Computed properties of Co2Cu (P-3m1)

The starting structure is that of Co (Fm-3m), with 1/3 of the Co replaced by Cu in one ordered arrangement.

We optimised the atoms and lattice with plane-wave PBEsol in VASP, keeping the symmetry. For comparison we relaxed it with the machine-learned potential MACE-MPA-0.

Computing times, on virtual CPUs of a shared server
Method | k-points | One run
PBEsol (VASP) | 16×16×6 | 2.6 min on 1 CPU
MACE-MPA-0 | n/a | under 1 s on 1 CPU
One run is the wall time to compute the 3-atom cell from scratch, at fixed geometry with those k-points, plus any analysis of its bands, orbitals and charges, which differs between methods.

The density of states is a broadened average over interpolated bands, and can be 20% or more from the value at the Fermi level itself. The Fermi velocity is from interpolated bands, which at times puts it 10 to 20% too low. Bulk Co2Cu was computed with parallel spins. At its relaxed geometry under PBEsol, the lower of two antiparallel starts ends within 15 meV per magnetic atom, so the true order is left open.

{"space_group": "P-3m1 (No. 164)", "abc_angstrom": [2.465, 2.465, 6.108], "angles": [90, 90, 120], "sites": [["Co", "2d", 0.6667, 0.3333, 0.3433], ["Cu", "1a", 0, 0, 0]]}

At 0 K, PBEsol finds no imaginary vibration at the zone centre. In PBEsol it is unstable against its elements.

Property | PBEsol | MACE-MPA-0
Formation energy (eV/atom) | 0.074 | 0.074
Spin moment per atom (μB) | 1.06 | n/a
Volume per atom (Å³) | 10.71 | 11.30
Bulk modulus (GPa) | 207 | 176
Density of states at E_F (states/eV per atom) | 0.75 | n/a
Shear modulus (GPa) | 94 | 87
Debye temperature from elasticity (K) | 478 | 464
Highest phonon at Γ (cm⁻¹) | 299 | 247
Mean Fermi velocity (10⁵ m/s) | 3.7 | n/a

It has no band gap in PBEsol, and the states at the Fermi level are mainly Co d. In Quantum ESPRESSO, PBEsol gives a density of states at E_F of 0.69 states/eV per atom.